Relaxed structures: SrPtCuAl5

Films of SrPtCuAl5 with (010) faces were cut to different thicknesses. Each has the bulk's composition, and bare surfaces. Indices refer to the conventional cell of the ordered crystal (Imm2). The in-plane lattice was held at the bulk's, and all atoms relaxed.

SrPtCuAl5 (Imm2), relaxed in PBEsol:
{"group": "Imm2", "cell": {"a": 4.051, "b": 7.281, "c": 9.861}, "sites": [["Al", "2b", 0, 0.5, 0.0088], ["Al", "4d", 0, 0.1872, 0.6555], ["Al", "4d", 0, 0.1901, 0.3459], ["Cu", "2b", 0, 0.5, 0.2459], ["Pt", "2b", 0, 0.5, 0.7644], ["Sr", "2a", 0, 0, 0.9991]]}

The (010) surface of SrPtCuAl5 (Imm2), 7.3 Å film, relaxed in r2SCAN:
16
Lattice="9.9046 0 0 0 4.0789 0 0 0 19.4092" pbc="T T F"
Al 1.41 2.039 6.697
Al 8.463 2.039 6.662
Sr 4.921 2.039 7.568
Cu 7.492 0 7.804
Pt 2.318 0 7.895
Al 9.82 0 7.967
Al 8.435 2.039 9.325
Al 1.504 2.039 9.412
Al 6.456 0 9.998
Al 3.483 0 10.085
Al 4.867 2.039 11.442
Pt 7.27 2.039 11.514
Cu 2.539 2.039 11.605
Sr 9.874 0 11.841
Al 3.511 0 12.747
Al 6.362 0 12.712

The (010) surface of SrPtCuAl5 (Imm2), 7.3 Å film, relaxed in PBEsol:
16
Lattice="9.8607 0 0 0 4.0506 0 0 0 19.4092" pbc="T T F"
Al 8.418 2.025 6.643
Al 1.407 2.025 6.671
Sr 4.899 2.025 7.602
Cu 7.442 0 7.791
Pt 2.321 0 7.885
Al 9.775 0 8.007
Al 8.404 2.025 9.33
Al 1.501 2.025 9.411
Al 6.432 0 9.998
Al 3.473 0 10.08
Al 4.844 2.025 11.402
Pt 7.252 2.025 11.525
Cu 2.512 2.025 11.618
Sr 9.829 0 11.807
Al 6.338 0 12.738
Al 3.488 0 12.766

The (010) surface of SrPtCuAl5 (Imm2), 10.9 Å film, relaxed in r2SCAN:
24
Lattice="9.9046 0 0 0 4.0789 0 0 0 23.0496" pbc="T T F"
Al 1.446 2.039 6.629
Al 8.405 2.039 6.625
Sr 4.925 2.039 7.722
Al 9.812 0 7.791
Pt 2.309 0 7.886
Cu 7.483 0 7.858
Al 1.529 2.039 9.322
Al 8.402 2.039 9.281
Al 3.432 0 10.148
Al 6.474 0 10.11
Sr 0.026 0 11.525
Cu 2.561 2.039 11.525
Al 4.883 2.039 11.525
Pt 7.282 2.039 11.525
Al 3.432 0 12.902
Al 6.474 0 12.939
Al 1.529 2.039 13.727
Al 8.402 2.039 13.769
Pt 2.309 0 15.164
Cu 7.483 0 15.191
Al 9.812 0 15.259
Sr 4.925 2.039 15.328
Al 1.446 2.039 16.42
Al 8.405 2.039 16.424

The (010) surface of SrPtCuAl5 (Imm2), 10.9 Å film, relaxed in PBEsol:
24
Lattice="9.8607 0 0 0 4.0506 0 0 0 23.0496" pbc="T T F"
Al 1.45 2.025 6.611
Al 8.36 2.025 6.614
Cu 7.433 0 7.85
Al 9.767 0 7.824
Sr 4.904 2.025 7.768
Pt 2.313 0 7.88
Al 1.507 2.025 9.326
Al 8.379 2.025 9.285
Al 3.419 0 10.144
Al 6.446 0 10.104
Sr 0.03 0 11.525
Cu 2.535 2.025 11.525
Al 4.858 2.025 11.525
Pt 7.26 2.025 11.525
Al 3.419 0 12.906
Al 6.446 0 12.946
Al 1.507 2.025 13.724
Al 8.379 2.025 13.764
Pt 2.313 0 15.17
Cu 7.433 0 15.2
Al 9.767 0 15.225
Sr 4.904 2.025 15.282
Al 1.45 2.025 16.438
Al 8.36 2.025 16.435

The (010) surface of SrPtCuAl5 (Imm2), 14.6 Å film, relaxed in r2SCAN:
32
Lattice="9.9046 0 0 0 4.0789 0 0 0 26.6901" pbc="T T F"
Al 1.418 2.039 6.647
Al 8.398 2.039 6.622
Sr 4.907 2.039 7.699
Cu 7.472 0 7.844
Al 9.798 0 7.807
Pt 2.293 0 7.899
Al 1.52 2.039 9.339
Al 8.416 2.039 9.283
Al 3.416 0 10.146
Al 6.487 0 10.085
Al 4.885 2.039 11.469
Pt 7.291 2.039 11.52
Sr 0.032 0 11.616
Cu 2.555 2.039 11.555
Al 3.43 0 12.878
Al 6.506 0 12.869
Al 1.553 2.039 13.821
Al 8.383 2.039 13.812
Cu 7.507 0 15.136
Sr 4.984 2.039 15.074
Pt 2.338 0 15.17
Al 9.837 0 15.222
Al 8.368 2.039 16.544
Al 1.535 2.039 16.605
Al 3.463 0 17.408
Al 6.472 0 17.351
Cu 2.52 2.039 18.846
Pt 7.246 2.039 18.791
Al 4.846 2.039 18.884
Sr 9.86 0 18.991
Al 6.37 0 20.043
Al 3.445 0 20.068

The (010) surface of SrPtCuAl5 (Imm2), 14.6 Å film, relaxed in PBEsol:
32
Lattice="9.8607 0 0 0 4.0506 0 0 0 26.6901" pbc="T T F"
Al 1.424 2.025 6.631
Al 8.353 2.025 6.617
Sr 4.888 2.025 7.746
Cu 7.423 0 7.837
Al 9.754 0 7.849
Pt 2.299 0 7.895
Al 1.496 2.025 9.346
Al 8.393 2.025 9.293
Al 3.405 0 10.145
Al 6.459 0 10.083
Al 4.859 2.025 11.469
Pt 7.267 2.025 11.524
Sr 0.034 0 11.627
Cu 2.53 2.025 11.554
Al 3.426 0 12.884
Al 6.463 0 12.882
Al 1.533 2.025 13.808
Al 8.357 2.025 13.806
Cu 7.461 0 15.136
Sr 4.964 2.025 15.063
Pt 2.336 0 15.166
Al 9.789 0 15.221
Al 8.335 2.025 16.545
Al 1.529 2.025 16.607
Al 6.426 0 17.344
Al 3.463 0 17.397
Al 4.824 2.025 18.841
Pt 7.23 2.025 18.795
Sr 9.818 0 18.944
Cu 2.492 2.025 18.853
Al 3.423 0 20.073
Al 6.354 0 20.059

The (010) surface of SrPtCuAl5 (Imm2), 18.2 Å film, relaxed in r2SCAN:
40
Lattice="9.9046 0 0 0 4.0789 0 0 0 30.3305" pbc="T T F"
Al 1.395 2.039 6.641
Al 8.401 2.039 6.623
Sr 4.906 2.039 7.707
Al 9.793 0 7.822
Pt 2.29 0 7.902
Cu 7.466 0 7.852
Al 1.515 2.039 9.334
Al 8.415 2.039 9.286
Al 3.421 0 10.149
Al 6.478 0 10.097
Cu 2.555 2.039 11.547
Al 4.883 2.039 11.478
Pt 7.286 2.039 11.524
Sr 0.024 0 11.597
Al 3.443 0 12.881
Al 6.492 0 12.882
Al 1.555 2.039 13.794
Al 8.366 2.039 13.808
Pt 2.339 0 15.165
Cu 7.494 0 15.165
Al 9.833 0 15.165
Sr 4.976 2.039 15.165
Al 1.555 2.039 16.537
Al 8.366 2.039 16.523
Al 3.443 0 17.449
Al 6.492 0 17.449
Sr 0.024 0 18.733
Cu 2.555 2.039 18.784
Pt 7.286 2.039 18.806
Al 4.883 2.039 18.853
Al 3.421 0 20.182
Al 6.478 0 20.234
Al 1.515 2.039 20.997
Al 8.415 2.039 21.044
Pt 2.29 0 22.428
Cu 7.466 0 22.479
Al 9.793 0 22.508
Sr 4.906 2.039 22.624
Al 1.395 2.039 23.689
Al 8.401 2.039 23.707

The (010) surface of SrPtCuAl5 (Imm2), 18.2 Å film, relaxed in PBEsol:
40
Lattice="9.8607 0 0 0 4.0506 0 0 0 30.3305" pbc="T T F"
Al 1.402 2.025 6.632
Al 8.354 2.025 6.622
Cu 7.416 0 7.848
Sr 4.887 2.025 7.76
Pt 2.295 0 7.903
Al 9.748 0 7.862
Al 1.492 2.025 9.345
Al 8.392 2.025 9.299
Al 6.451 0 10.098
Al 3.408 0 10.152
Al 4.858 2.025 11.481
Pt 7.262 2.025 11.531
Sr 0.028 0 11.612
Cu 2.531 2.025 11.55
Al 3.439 0 12.893
Al 6.453 0 12.898
Al 1.534 2.025 13.787
Al 8.342 2.025 13.805
Pt 2.338 0 15.165
Cu 7.45 0 15.165
Al 9.786 0 15.165
Sr 4.956 2.025 15.165
Al 1.534 2.025 16.544
Al 8.342 2.025 16.526
Al 3.439 0 17.438
Al 6.453 0 17.433
Sr 0.028 0 18.719
Cu 2.531 2.025 18.78
Al 4.858 2.025 18.849
Pt 7.262 2.025 18.8
Al 3.408 0 20.178
Al 6.451 0 20.233
Al 1.492 2.025 20.985
Al 8.392 2.025 21.032
Pt 2.295 0 22.428
Cu 7.416 0 22.482
Al 9.748 0 22.468
Sr 4.887 2.025 22.57
Al 1.402 2.025 23.699
Al 8.354 2.025 23.709
